Trigonal YTi2Al9 from first principles

YTi2Al9 was modelled from YAl3 (Pm-3m) by replacing 66.7% of the Y by Ti in an ordered pattern.

How was it computed?
We optimised the atoms and lattice with plane-wave r2SCAN in VASP, keeping the symmetry. For comparison we relaxed it with the machine-learned potential PET-OMAD-S.

Computing times, on virtual CPUs of a shared Intel Xeon server
Method | k-points | One run
r2SCAN (VASP) | 7×7×5 | 2.6 min on 2 CPUs
PET-OMAD-S | n/a | under 1 s on 1 CPU
One run is the wall time to compute the 12-atom cell from scratch, at fixed geometry with those k-points, plus any analysis of its bands, orbitals and charges, which differs between methods.

The thermal expansion is from quasi-harmonic theory to first order, for the perfect crystal. Against 74 measured crystals, r2SCAN's mean coefficient was typically 10% off, and one time in ten 30% or more. PBEsol's was no worse, at 9% and 21%. The phonons were computed in supercells, with k-meshes of their own and a smearing of 0.3 eV. The learned potential's expansion is only a rough guide: typically 10% off PBEsol's, and at times a third or more. A metal's electrons add a small part, which the learned potential leaves out. The heat capacity is that of harmonic phonons and any free electrons at the static lattice, with the work of expansion. Against 65 measured crystals, the heat capacity in r2SCAN or PBEsol was typically 1.5% off, and one time in ten 5% or more.

Where are the atoms?
Trigonal, P-3m1 (No. 164), with a = 5.747 Å, c = 6.964 Å
Al 6i (0.1707, 0.3415, 0.157), 3f (0, 1/2, 1/2)
Ti 2d (2/3, 1/3, 0.175)
Y 1b (0, 0, 1/2)

What does the calculation predict?
Formation energy (eV/atom): r2SCAN gives −0.397, PET-OMAD-S gives −0.378
Volume per atom (Å³): r2SCAN gives 16.60, PET-OMAD-S gives 16.50
Mean linear thermal expansion coefficient at 300 K (10⁻⁶/K): r2SCAN gives 11.8, PET-OMAD-S gives 13.7
Heat capacity at constant pressure at 300 K (J/(K·mol of atoms)): r2SCAN gives 22.8, PET-OMAD-S gives 22.8

It has no band gap in r2SCAN, and the states at the Fermi level are mainly Ti d.

What is known of its stability?
At 0 K, r2SCAN finds no imaginary vibration at the zone centre. Its r2SCAN energy of mixing from YAl3 and TiAl3 in the Pm-3m structure is +30 meV/atom.